Computed properties of Ga5AlSbP5 (Cm)

Ga5AlSbP5 was derived from Ga5AlSb6 (Cm; itself made from GaSb by substitution) by replacing 83.3% of the Sb by P in an ordered pattern.

Method
The geometry is from PBE (VASP, 450 eV cutoff) under symmetry constraints. Single-point runs followed with PBE+D3(BJ) (GPAW). Values from the machine-learned potential PET-MAD-S 1.6 follow a separate relaxation.

Computing times, on virtual CPUs of a shared server
Method | k-points | One run
PBE (VASP) | 6×4×6 | not given
PBE+D3(BJ) (GPAW) | 6×4×6 | 11 min on 2 CPUs
PET-MAD-S 1.6 | n/a | under 1 s on 1 CPU
One run is the wall time to compute the 12-atom cell from scratch, at fixed geometry with those k-points, plus any analysis of its bands, orbitals and charges, which differs between methods.

The formation energy's elemental references include orthorhombic P.

Structure
The crystal is monoclinic (Cm). Its primitive cell in POSCAR format:
Ga5AlSbP5
1.0
0 3.978 0
-2.2938 0 6.4952
10.3227 -1.989 0.0003
Al Ga P Sb
1 5 5 1
Direct
0.4989 0.4965 0.9979
0.0016 0.0037 0.0031
0.6628 0.9776 0.3257
0.1601 0.5152 0.3203
0.3333 0.9973 0.6667
0.8432 0.5105 0.6864
0.5394 0.8679 0.0788
0.0386 0.3767 0.0772
0.2078 0.8755 0.4156
0.8775 0.8804 0.755
0.3776 0.3724 0.7551
0.7091 0.3761 0.4183

Stability
At 0 K, PET-MAD-S 1.6 finds no imaginary vibration in a supercell of 48 atoms. Its PBE energy of mixing from Ga5AlSb6 and Ga5AlP6 in the Cm structure is +40 meV/atom.

Properties
Band gap (eV): PBE gives 0.29, PBE+D3(BJ) gives 0.33
Formation energy (eV/atom): PBE gives −0.367, PET-MAD-S 1.6 gives −0.463
Volume per atom (Å³): PBE gives 22.23, PET-MAD-S 1.6 gives 21.59
Bulk modulus (GPa): PET-MAD-S 1.6 gives 72
Harmonic-mean electron mass (m_e): PBE+D3(BJ) gives 0.094
Harmonic-mean hole mass (m_e): PBE+D3(BJ) gives 0.18

The PBE gap is so narrow that the bands may be crossed or inverted.